Crystal record: Cu3Al4 (R3m)

The starting structure is that of Al (Fm-3m), with 3/7 of the Al replaced by Cu in one ordered arrangement.

r2SCAN: meta-GGA DFT (our DFT code), gave the structure
HSE06: hybrid DFT (our DFT code), at the r2SCAN geometry
PBEsol: plane-wave DFT (our DFT code), relaxed for itself
PET-OMat-S: machine-learned potential, relaxed for itself

Computing times, on virtual CPUs of a shared Intel Xeon server
Method | k-points | One run
r2SCAN (our DFT code) | 14×14×14 | 2.1 min on 4 CPUs
r2SCAN (VASP) | 14×14×14 | not given
PBEsol (our DFT code) | 14×14×14 | 2.2 min on 1 CPU
SCAN+rVV10 (VASP) | 14×14×14 | not given
r2SCAN (our DFT code, second run) | 14×14×14 | 3.6 min on 2 CPUs
HSE06 (our DFT code) | 13×13×13 | 3.4 min on 16 CPUs
PET-OMat-S | n/a | under 1 s on 1 CPU
One run is the wall time to compute the 7-atom cell from scratch, at fixed geometry with those k-points, plus any analysis of its bands, orbitals and charges, which differs between methods.

HSE06 tends to make a metal's bands too wide and its moments too large, so a GGA is often nearer to measurement. The density of states is a broadened average over interpolated bands, and can be 20% or more from the value at the Fermi level itself.

Property | r2SCAN | HSE06 | PBEsol | PET-OMat-S
Formation energy (eV/atom) | −0.053 | n/a | −0.051 | −0.062
Volume per atom (Å³) | 13.81 | n/a | 13.81 | 14.10
Bulk modulus (GPa) | n/a | n/a | 111 | 106
Density of states at E_F (states/eV per atom) | 0.32 | 0.25 | 0.34 | n/a
Shear modulus (GPa) | n/a | n/a | 43 | 35
Debye temperature from elasticity (K) | n/a | n/a | 401 | 368
Highest phonon at Γ (cm⁻¹) | n/a | n/a | 313 | 331

It has no band gap in r2SCAN. It has none in HSE06 either. The force field EAM disagrees on the bulk modulus, giving 142 GPa.

At 0 K, PBEsol finds no imaginary vibration at the zone centre.

The crystal is trigonal (R3m). Its primitive cell in POSCAR format:
Cu3Al4
1.0
-2.7385 0 0
1.3693 -2.3716 0
1.3693 0.7905 14.8806
Al Cu
4 3
Direct
0.0117 0.0059 0.0176
0.5724 0.2862 0.8586
0.1329 0.5664 0.6993
0.2818 0.1409 0.4227
0.7075 0.8538 0.5613
0.8582 0.4291 0.2873
0.4355 0.7178 0.1533